Relaxed structures: Ta4ZnGaC2

In Ta4ZnGaC2, every Ga atom was replaced by Sn, Tl or Pb. Each began in the structure of Ta4ZnGaC2, and the atoms and the lattice relaxed within its symmetry.

Ta4ZnGaC2 (P-6m2), relaxed in PBEsol (VASP):
{"group": "P-6m2", "cell": {"a": 3.103, "c": 13.491}, "sites": [["C", "2i", "2/3", "1/3", 0.2496], ["Ga", "1d", "1/3", "2/3", 0.5], ["Ta", "2g", 0, 0, 0.3404], ["Ta", "2h", "1/3", "2/3", 0.1614], ["Zn", "1a", 0, 0, 0]]}

Ta4ZnSnC2 (P-6m2), relaxed in PBEsol (VASP):
{"group": "P-6m2", "cell": {"a": 3.151, "c": 13.693}, "sites": [["C", "2i", "2/3", "1/3", 0.2428], ["Sn", "1d", "1/3", "2/3", 0.5], ["Ta", "2g", 0, 0, 0.3304], ["Ta", "2h", "1/3", "2/3", 0.1578], ["Zn", "1a", 0, 0, 0]]}

Ta4ZnTlC2 (P-6m2), relaxed in PBEsol (VASP):
{"group": "P-6m2", "cell": {"a": 3.137, "c": 13.909}, "sites": [["C", "2i", "2/3", "1/3", 0.2395], ["Ta", "2g", 0, 0, 0.3257], ["Ta", "2h", "1/3", "2/3", 0.1551], ["Tl", "1d", "1/3", "2/3", 0.5], ["Zn", "1a", 0, 0, 0]]}

Ta4ZnPbC2 (P-6m2), relaxed in PBEsol (VASP):
{"group": "P-6m2", "cell": {"a": 3.166, "c": 13.836}, "sites": [["C", "2i", "2/3", "1/3", 0.2394], ["Pb", "1d", "1/3", "2/3", 0.5], ["Ta", "2g", 0, 0, 0.3251], ["Ta", "2h", "1/3", "2/3", 0.1558], ["Zn", "1a", 0, 0, 0]]}

Ta4ZnSnC2 (P-6m2), held on the lattice of Ta4ZnGaC2, relaxed in r2SCAN (VASP):
{"group": "P-6m2", "cell": {"a": 3.114, "c": 13.585}, "sites": [["C", "2i", "2/3", "1/3", 0.2418], ["Sn", "1d", "1/3", "2/3", 0.5], ["Ta", "2g", 0, 0, 0.3312], ["Ta", "2h", "1/3", "2/3", 0.1552], ["Zn", "1a", 0, 0, 0]]}

Ta4ZnSnC2 (P-6m2), held on the lattice of Ta4ZnGaC2, relaxed in PBEsol (VASP):
{"group": "P-6m2", "cell": {"a": 3.103, "c": 13.492}, "sites": [["C", "2i", "2/3", "1/3", 0.2419], ["Sn", "1d", "1/3", "2/3", 0.5], ["Ta", "2g", 0, 0, 0.3312], ["Ta", "2h", "1/3", "2/3", 0.1554], ["Zn", "1a", 0, 0, 0]]}
